Relaxed structures: TiMoCoAu

Biaxial strain was applied to TiMoCoAu in the (001) plane. Positive strain is tensile. Indices refer to the conventional cell of the ordered crystal (P4mm). The atoms and the rest of the lattice relaxed, so that the only stress is the imposed one.

TiMoCoAu (P4mm), -1.6% biaxial strain in the (001) plane, relaxed in PBE (VASP):
{"group": "P4mm", "cell": {"a": 3.116, "c": 6.119}, "sites": [["Au", "1a", 0, 0, 0.381], ["Co", "1b", 0.5, 0.5, 0.6562], ["Mo", "1a", 0, 0, 0.8467], ["Ti", "1b", 0.5, 0.5, 0.1162]]}

TiMoCoAu (P4mm), -0.8% biaxial strain in the (001) plane, relaxed in PBE (VASP):
{"group": "P4mm", "cell": {"a": 3.141, "c": 6.05}, "sites": [["Au", "1a", 0, 0, 0.38], ["Co", "1b", 0.5, 0.5, 0.6559], ["Mo", "1a", 0, 0, 0.8473], ["Ti", "1b", 0.5, 0.5, 0.1168]]}

TiMoCoAu (P4mm), +0.8% biaxial strain in the (001) plane, relaxed in PBE (VASP):
{"group": "P4mm", "cell": {"a": 3.192, "c": 5.934}, "sites": [["Au", "1a", 0, 0, 0.3783], ["Co", "1b", 0.5, 0.5, 0.6554], ["Mo", "1a", 0, 0, 0.8483], ["Ti", "1b", 0.5, 0.5, 0.118]]}

TiMoCoAu (P4mm), +1.6% biaxial strain in the (001) plane, relaxed in PBE (VASP):
{"group": "P4mm", "cell": {"a": 3.217, "c": 5.883}, "sites": [["Au", "1a", 0, 0, 0.3776], ["Co", "1b", 0.5, 0.5, 0.6552], ["Mo", "1a", 0, 0, 0.8487], ["Ti", "1b", 0.5, 0.5, 0.1186]]}

TiMoCoAu (P4mm), +1.6% biaxial strain in the (001) plane, other dimensions held, relaxed in PBE (VASP):
{"group": "P4mm", "cell": {"a": 3.217, "c": 5.989}, "sites": [["Au", "1a", 0, 0, 0.378], ["Co", "1b", 0.5, 0.5, 0.6573], ["Mo", "1a", 0, 0, 0.8476], ["Ti", "1b", 0.5, 0.5, 0.117]]}
